Crystal record: Ti2V8MnBi5 (I422)

The starting structure is that of Ti10FeSb5 (I422), with Fe replaced by Mn, Sb replaced by Bi, and the Ti on one of its sites replaced by V.

Method
VASP relaxed the atoms and the lattice in PBE, with PBE PAW potentials (Ti_pv, V_pv, Mn_pv, Bi), a 520 eV cutoff, Gaussian smearing of 0.1 eV and 5×5×5 k-points along the computed cell's own vectors. The spins are collinear and spin–orbit coupling is left out, so no moment has an orbital part. An atom's moment is the part within a sphere round it, so the atoms' moments needn't add up to the cell's. In a test, such moments on V to Ni lay typically 0.2 to 0.4 μB from measured ordered moments.

Computing times, on virtual CPUs of a shared Intel Xeon server
Method | k-points | Work | Runs | Total CPU time
PBE (VASP) | 5×5×5 | 1 cell of 16 atoms, relaxed | 2 | 2 h
A total includes any relaxation, mostly from another method's geometry, and further runs for band edges, spin states, other properties or references, whose cells and meshes can differ.

The PBE formation energy is against the pure elements, each relaxed by the same method, and has no fitted corrections. In a test on known compounds, such values lay typically 0.05 eV per atom from measured enthalpies, and over 0.18 in one case of ten.

Results
Property | Method and value
Net spin moment of the 16-atom cell | PBE gives 0.90 μB
Formation energy | PBE gives 0.279 eV/atom
Volume | PBE gives 18.25 Å³ per atom

In PBE the state given has parallel spins, and no gap or one of under 0.1 eV. Its spins started with sizes of 2.5 μB on V and 4 μB on Mn. The crystal was relaxed from a start with parallel spins. No other order was tried, so the true one is left open. The relaxation kept the symmetry of the atoms and their starting spins. Any distortions of under 0.02 Å were then averaged out.

As the formation energy is positive, the crystal is unstable against its elements in this method.

Structure
The crystal is tetragonal (I422). Its 16-atom cell in fractional coordinates:
a, b, c = 7.846, 7.846, 7.846 Å; α, β, γ = 96.73°, 96.73°, 139.95°
Ti 0 0.5 0.5
Ti 0.5 0 0.5
V 0.3696 0.5222 0.2735
V 0.2487 0.0961 0.7265
V 0.7513 0.4778 0.8474
V 0.6304 0.9039 0.1526
V 0.0961 0.3696 0.8474
V 0.5222 0.2487 0.1526
V 0.9039 0.7513 0.2735
V 0.4778 0.6304 0.7265
Mn 0.5 0.5 0
Bi 0.4224 0.9224 0.8449
Bi 0.0776 0.5776 0.1551
Bi 0.9224 0.0776 0.5
Bi 0.5776 0.4224 0.5
Bi 0 0 0

Spin moments in μB, in the same order of atoms:
PBE: 0.08 0.08 −0.06 −0.06 −0.06 −0.06 −0.06 −0.06 −0.06 −0.06 1.17 0.00 0.00 0.00 0.00 0.00